Relaxed structures: Pb3S2BrCl

In Pb3S2BrCl, every Pb atom was replaced by Ca, Ge or Sn. Each began in the structure of Pb3S2BrCl, and the atoms and the lattice relaxed within its symmetry.

Pb3S2BrCl (Cm), relaxed in PBEsol (our DFT code):
{"group": "Cm", "cell": {"a": 13.844, "b": 4.168, "c": 7.805, "beta": 102.17}, "sites": [["Br", "2a", 0.1272, 0, 0.3521], ["Cl", "2a", 0.3634, 0.5, 0.6527], ["Pb", "2a", 0.2362, 0, 0.7696], ["Pb", "2a", 0.2686, 0.5, 0.2322], ["Pb", "2a", 0.4993, 0.5, 0.991], ["S", "2a", 0.1343, 0.5, 0.9158], ["S", "2a", 0.3709, 0, 0.0866]]}

Pb3S2BrCl (Cm), relaxed in HSE06 (our DFT code):
{"group": "Cm", "cell": {"a": 14.004, "b": 4.227, "c": 8.082, "beta": 102.58}, "sites": [["Br", "2a", 0.1301, 0, 0.3438], ["Cl", "2a", 0.3618, 0.5, 0.6647], ["Pb", "2a", 0.2352, 0, 0.7738], ["Pb", "2a", 0.2689, 0.5, 0.2247], ["Pb", "2a", 0.4995, 0.5, 0.9928], ["S", "2a", 0.1361, 0.5, 0.9223], ["S", "2a", 0.3683, 0, 0.0778]]}

Ca3S2BrCl (Cm), relaxed in r2SCAN (our DFT code):
{"group": "Cm", "cell": {"a": 13.504, "b": 4.012, "c": 7.222, "beta": 100.78}, "sites": [["Br", "2a", 0.135, 0, 0.3699], ["Ca", "2a", 0.2367, 0, 0.7663], ["Ca", "2a", 0.2691, 0.5, 0.2394], ["Ca", "2a", 0.499, 0.5, 0.9883], ["Cl", "2a", 0.3563, 0.5, 0.6355], ["S", "2a", 0.1277, 0.5, 0.8993], ["S", "2a", 0.3763, 0, 0.1014]]}

Ca3S2BrCl (Cm), relaxed in HSE06 (our DFT code):
{"group": "Cm", "cell": {"a": 13.559, "b": 4.016, "c": 7.261, "beta": 100.79}, "sites": [["Br", "2a", 0.1366, 0, 0.3691], ["Ca", "2a", 0.2359, 0, 0.7672], ["Ca", "2a", 0.2698, 0.5, 0.2383], ["Ca", "2a", 0.4989, 0.5, 0.9883], ["Cl", "2a", 0.3549, 0.5, 0.6363], ["S", "2a", 0.1278, 0.5, 0.9015], ["S", "2a", 0.376, 0, 0.0993]]}

Ca3S2BrCl (Cm), relaxed in LDA (CP2K):
{"group": "Cm", "cell": {"a": 13.222, "b": 3.935, "c": 7.113, "beta": 101.21}, "sites": [["Br", "2a", 0.1341, 0, 0.3681], ["Ca", "2a", 0.2359, 0, 0.7642], ["Ca", "2a", 0.2703, 0.5, 0.2422], ["Ca", "2a", 0.4989, 0.5, 0.9872], ["Cl", "2a", 0.3561, 0.5, 0.6368], ["S", "2a", 0.1279, 0.5, 0.9002], ["S", "2a", 0.3769, 0, 0.1012]]}

Ge3S2BrCl (Cm), relaxed in LDA (CP2K):
{"group": "Cm", "cell": {"a": 12.462, "b": 3.781, "c": 6.771, "beta": 97.84}, "sites": [["Br", "2a", 0.1089, 0, 0.3704], ["Cl", "2a", 0.3881, 0.5, 0.6425], ["Ge", "2a", 0.248, 0.5, 0.2253], ["Ge", "2a", 0.2521, 0, 0.775], ["Ge", "2a", 0.4941, 0.5, 0.9874], ["S", "2a", 0.1378, 0.5, 0.9033], ["S", "2a", 0.3709, 0, 0.0962]]}

Sn3S2BrCl (Cm), relaxed in LDA (CP2K) (doubtful: it relaxed to a cell whose proportions differ from the given one's by over 8%):
{"group": "Cm", "cell": {"a": 13.45, "b": 4.027, "c": 7.066, "beta": 94.22}, "sites": [["Br", "2a", 0.0961, 0, 0.3701], ["Cl", "2a", 0.394, 0.5, 0.6413], ["S", "2a", 0.1439, 0.5, 0.9145], ["S", "2a", 0.3622, 0, 0.0847], ["Sn", "2a", 0.2476, 0.5, 0.2419], ["Sn", "2a", 0.2563, 0, 0.7564], ["Sn", "2a", 0.4999, 0.5, 0.9911]]}

Sn3S2BrCl (Cm), held on the lattice of Pb3S2BrCl, relaxed in PBEsol (our DFT code):
{"group": "Cm", "cell": {"a": 13.844, "b": 4.168, "c": 7.805, "beta": 102.17}, "sites": [["Br", "2a", 0.13, 0, 0.3393], ["Cl", "2a", 0.3615, 0.5, 0.6705], ["S", "2a", 0.1368, 0.5, 0.921], ["S", "2a", 0.3697, 0, 0.0785], ["Sn", "2a", 0.2386, 0, 0.7786], ["Sn", "2a", 0.2648, 0.5, 0.2194], ["Sn", "2a", 0.4987, 0.5, 0.9926]]}

Sn3S2BrCl (Cm), held on the lattice of Pb3S2BrCl, relaxed in r2SCAN (our DFT code):
{"group": "Cm", "cell": {"a": 13.976, "b": 4.217, "c": 7.972, "beta": 102.24}, "sites": [["Br", "2a", 0.1381, 0, 0.3357], ["Cl", "2a", 0.3697, 0.5, 0.6729], ["S", "2a", 0.1458, 0.5, 0.9284], ["S", "2a", 0.3712, 0, 0.0683], ["Sn", "2a", 0.2317, 0, 0.7876], ["Sn", "2a", 0.2608, 0.5, 0.2267], ["Sn", "2a", 0.4828, 0.5, 0.9804]]}

Sn3S2BrCl (Cm), held on the lattice of Pb3S2BrCl, relaxed in HSE06 (our DFT code):
{"group": "Cm", "cell": {"a": 14.008, "b": 4.227, "c": 8.09, "beta": 102.69}, "sites": [["Br", "2a", 0.132, 0, 0.3282], ["Cl", "2a", 0.3596, 0.5, 0.6815], ["S", "2a", 0.1402, 0.5, 0.9287], ["S", "2a", 0.3677, 0, 0.0701], ["Sn", "2a", 0.2379, 0, 0.7842], ["Sn", "2a", 0.2649, 0.5, 0.214], ["Sn", "2a", 0.4977, 0.5, 0.9934]]}

Sn3S2BrCl (Cm), held on the lattice of Pb3S2BrCl, relaxed in LDA (CP2K):
{"group": "Cm", "cell": {"a": 13.544, "b": 4.099, "c": 7.357, "beta": 98.17}, "sites": [["Br", "2a", 0.1112, 0, 0.3575], ["Cl", "2a", 0.3792, 0.5, 0.6514], ["S", "2a", 0.1401, 0.5, 0.9159], ["S", "2a", 0.3673, 0, 0.0849], ["Sn", "2a", 0.2478, 0, 0.7689], ["Sn", "2a", 0.2559, 0.5, 0.2315], ["Sn", "2a", 0.4985, 0.5, 0.9899]]}
